Relaxed structures: Sc5In3N8

One point defect at a time was put into Sc5In3N8: N vacancy (next to 1 In and 5 Sc); Sc-on-In antisite (site 3 of 3); F interstitial. The perfect cell has 32 atoms. Its lattice was held, and the atoms relaxed.

Sc5In3N8 (Cmmm), relaxed in r2SCAN:
{"group": "Cmmm", "cell": {"a": 6.437, "b": 9.164, "c": 6.442}, "sites": [["In", "2a", 0, 0, 0], ["In", "2b", 0, 0.5, 0], ["In", "2d", 0, 0, 0.5], ["N", "4i", 0, 0.25, 0], ["N", "4j", 0, 0.2577, 0.5], ["N", "8o", 0.2476, 0.5, 0.2542], ["Sc", "2c", 0, 0.5, 0.5], ["Sc", "8m", 0.25, 0.25, 0.2505]]}

Sc5In3N8 (Cmmm), relaxed in PBEsol:
{"group": "Cmmm", "cell": {"a": 6.404, "b": 9.128, "c": 6.41}, "sites": [["In", "2a", 0, 0, 0], ["In", "2b", 0, 0.5, 0], ["In", "2d", 0, 0, 0.5], ["N", "4i", 0, 0.2501, 0], ["N", "4j", 0, 0.2587, 0.5], ["N", "8o", 0.2472, 0.5, 0.2548], ["Sc", "2c", 0, 0.5, 0.5], ["Sc", "8m", 0.25, 0.25, 0.2506]]}

A neutral N vacancy (next to 1 In and 5 Sc) in Sc5In3N8 (Cmmm), 32-atom cell, relaxed in r2SCAN:
{"group": "Imm2", "cell": {"a": 6.437, "b": 12.883, "c": 9.164}, "sites": [["In", "2a", 0, 0, 0.996], ["In", "2b", 0, 0.5, 0.0348], ["In", "4d", 0, 0.2498, 0.0008], ["In", "4d", 0, 0.2525, 0.4958], ["N", "2a", 0, 0, 0.2573], ["N", "2a", 0, 0, 0.7398], ["N", "2b", 0, 0.5, 0.7397], ["N", "4d", 0, 0.2505, 0.2467], ["N", "4d", 0, 0.2508, 0.7486], ["N", "8e", 0.245, 0.3787, 0.4934], ["N", "8e", 0.2462, 0.1241, 0.4991], ["Sc", "2a", 0, 0, 0.5019], ["Sc", "2b", 0, 0.5, 0.5118], ["Sc", "8e", 0.2379, 0.1332, 0.7472], ["Sc", "8e", 0.2499, 0.1216, 0.2543]]}

A neutral N vacancy (next to 1 In and 5 Sc) in Sc5In3N8 (Cmmm), 32-atom cell, relaxed in PBEsol:
{"group": "Imm2", "cell": {"a": 6.404, "b": 12.819, "c": 9.128}, "sites": [["In", "2a", 0, 0, 0.9961], ["In", "2b", 0, 0.5, 0.0376], ["In", "4d", 0, 0.2498, 0.0006], ["In", "4d", 0, 0.2523, 0.4958], ["N", "2a", 0, 0, 0.2583], ["N", "2a", 0, 0, 0.739], ["N", "2b", 0, 0.5, 0.7387], ["N", "4d", 0, 0.2502, 0.2466], ["N", "4d", 0, 0.251, 0.7484], ["N", "8e", 0.2444, 0.379, 0.493], ["N", "8e", 0.2461, 0.1237, 0.4991], ["Sc", "2a", 0, 0, 0.5021], ["Sc", "2b", 0, 0.5, 0.5113], ["Sc", "8e", 0.2379, 0.1334, 0.7472], ["Sc", "8e", 0.2499, 0.3787, 0.7546]]}

A neutral Sc-on-In antisite (site 3 of 3) in Sc5In3N8 (Cmmm), 32-atom cell, relaxed in r2SCAN:
{"group": "Immm", "cell": {"a": 6.437, "b": 9.164, "c": 12.883}, "sites": [["In", "2b", 0, 0.5, 0.5], ["In", "2c", 0, 0, 0.5], ["In", "2d", 0, 0.5, 0], ["In", "4i", 0, 0, 0.2493], ["N", "4g", 0, 0.2413, 0], ["N", "4h", 0, 0.2496, 0.5], ["N", "8l", 0, 0.2583, 0.2508], ["N", "8m", 0.2465, 0.5, 0.1267], ["N", "8m", 0.2491, 0, 0.1253], ["Sc", "2a", 0, 0, 0], ["Sc", "4j", 0, 0.5, 0.25], ["Sc", "16o", 0.2498, 0.2511, 0.3749]]}

A neutral Sc-on-In antisite (site 3 of 3) in Sc5In3N8 (Cmmm), 32-atom cell, relaxed in PBEsol:
{"group": "Immm", "cell": {"a": 6.404, "b": 9.128, "c": 12.819}, "sites": [["In", "2b", 0, 0.5, 0.5], ["In", "2c", 0, 0, 0.5], ["In", "2d", 0, 0.5, 0], ["In", "4i", 0, 0, 0.2492], ["N", "4g", 0, 0.2402, 0], ["N", "4h", 0, 0.2497, 0.5], ["N", "8l", 0, 0.2593, 0.2509], ["N", "8m", 0.246, 0.5, 0.1269], ["N", "8m", 0.249, 0, 0.1253], ["Sc", "2a", 0, 0, 0], ["Sc", "4j", 0, 0.5, 0.25], ["Sc", "16o", 0.2498, 0.2513, 0.3749]]}

A neutral F interstitial in Sc5In3N8 (Cmmm), 32-atom cell, relaxed in r2SCAN:
33
Lattice="-6.4372 0 0 3.2186 -4.5818 6.4417 3.2186 4.5818 6.4417" pbc="T T T"
N -4.81 0.032 1.639
N -1.627 0.032 1.639
N -3.219 -2.203 3.213
In 0 -0.013 3.236
Sc -3.219 -0.023 3.265
N -3.219 1.999 3.538
Sc -1.574 -2.29 4.818
Sc 1.574 -2.29 4.818
Sc -1.641 2.291 4.831
Sc 1.641 2.291 4.831
N -1.593 -0.03 4.855
N 1.593 -0.03 4.855
N 0 -2.456 6.184
In -3.219 0.031 6.427
In 0 0.068 6.437
N 0 2.332 6.447
In 0 4.547 6.404
N 3.219 -2.301 6.478
N 3.219 2.358 6.457
Sc -1.684 -2.398 8.049
Sc 1.684 -2.398 8.049
Sc -1.628 2.327 8.047
Sc 1.628 2.327 8.047
N -1.741 0.191 8.057
N 1.741 0.191 8.057
F 0 -1.335 8.151
N 3.219 -2.236 9.614
Sc 3.219 0.03 9.607
In 0 0.151 9.688
N 3.219 2.284 9.65
N 1.605 -0.016 11.195
N 4.832 -0.016 11.195
In 0 -0.003 12.849

A neutral F interstitial in Sc5In3N8 (Cmmm), 32-atom cell, relaxed in PBEsol:
33
Lattice="-6.4037 0 0 3.2018 -4.5638 6.4097 3.2018 4.5638 6.4097" pbc="T T T"
N -4.782 0.03 1.634
N -1.622 0.03 1.634
N -3.202 -2.182 3.197
In 0 -0.016 3.217
Sc -3.202 -0.022 3.25
N -3.202 1.991 3.527
Sc -1.567 -2.28 4.793
Sc 1.567 -2.28 4.793
N -1.588 -0.029 4.823
N 1.588 -0.029 4.823
Sc -1.63 2.281 4.808
Sc 1.63 2.281 4.808
N 0 -2.436 6.151
N 3.202 -2.29 6.443
In -3.202 0.029 6.394
In 0 0.069 6.401
N 0 2.324 6.415
N 3.202 2.345 6.426
In 0 4.532 6.373
Sc -1.68 -2.391 8.009
Sc 1.68 -2.391 8.009
N -1.728 0.188 8.021
N 1.728 0.188 8.021
Sc -1.618 2.316 8.007
Sc 1.618 2.316 8.007
F 0 -1.345 8.119
N 3.202 -2.218 9.567
Sc 3.202 0.027 9.56
In 0 0.16 9.643
N 3.202 2.262 9.601
N 1.602 -0.014 11.138
N 4.802 -0.014 11.138
In 0 -0.004 12.783
